Pd7Sn (I4/mmm)

Pd7Sn was built from Pd7In (I4/mmm) by replacing In by Sn.

Method
VASP relaxed the cell in r2SCAN, with PBE PAW potentials (Pd, Sn_d), a 450 eV cutoff, Gaussian smearing of 0.1 eV. That geometry also served for RPA@r2SCAN (VASP). A copy was also relaxed with PBEsol (GPAW) and the machine-learned potential PET-OMAD-S.

Computing times, on virtual CPUs of a shared Intel Xeon server
Method | k-points | One run
r2SCAN (VASP) | 10×10×10 | not given
r2SCAN (GPAW) | 10×10×10 | 29 min on 8 CPUs
PBEsol (GPAW) | 10×10×10 | 6.2 min on 8 CPUs
SCAN (VASP) | 10×10×10 | not given
RPA@r2SCAN (VASP) | n/a | not given
PET-OMAD-S | n/a | under 1 s on 1 CPU
One run is the wall time to compute the 8-atom cell from scratch, at fixed geometry with those k-points, plus any analysis of its bands, orbitals and charges, which differs between methods. The RPA's time for a cell covers about twenty starts of its program, on the primitive cell and several k-meshes, which count as one run.

The RPA's numerical error is about 5 meV per atom in a crystal with a clear gap and 15 in one without, or at times three times that, so it doesn't resolve smaller differences. The density of states is a broadened average over interpolated bands, and can be 20% or more from the value at the Fermi level itself.

Structure
The crystal is tetragonal (I4/mmm). Its primitive cell in extended XYZ format, in Å:
8
Lattice="0 -2.8151 -2.8151 0 -2.8151 2.8151 -7.8264 0 -2.8151" pbc="T T T"
Pd 0 0 0
Pd -3.924 -2.815 0
Pd -3.903 -2.815 -2.815
Pd -5.866 -4.223 -1.408
Pd -1.961 -1.408 -1.408
Pd -5.866 -1.408 -1.408
Pd -1.961 -4.223 -1.408
Sn 0 -2.815 0

Stability
At 0 K, PET-OMAD-S finds no imaginary vibration in a supercell of 32 atoms.

Properties
Method | Formation energy (eV/atom) | Volume per atom (Å³) | Bulk modulus (GPa) | Density of states at E_F (states/eV per atom)
r2SCAN | −0.261 | 15.51 | n/a | 1.05
PBEsol | −0.275 | 15.11 | n/a | 1.12
RPA@r2SCAN | −0.304 | n/a | n/a | n/a
PET-OMAD-S | −0.282 | 15.08 | 175 | n/a

It has no band gap in r2SCAN, and the states at the Fermi level are mainly Pd d.